Relaxed structures: CuVS2

In CuVS2, every V atom was replaced by Ti or Cr. Each began in the structure of CuVS2, and the atoms and the lattice relaxed within its symmetry.

CuVS2 (P-3m1), spin-polarized, not the ground state, unstable to distortion according to a learned potential, relaxed in PBE (Quantum ESPRESSO):
{"group": "P-3m1", "cell": {"a": 3.508, "c": 5.701}, "sites": [["Cu", "1b", 0, 0, 0.5], ["S", "2d", "1/3", "2/3", 0.7579], ["V", "1a", 0, 0, 0]]}

CuTiS2 (P-3m1), relaxed in PBE (Quantum ESPRESSO):
{"group": "P-3m1", "cell": {"a": 3.468, "c": 5.894}, "sites": [["Cu", "1b", 0, 0, 0.5], ["S", "2d", "1/3", "2/3", 0.7505], ["Ti", "1a", 0, 0, 0]]}
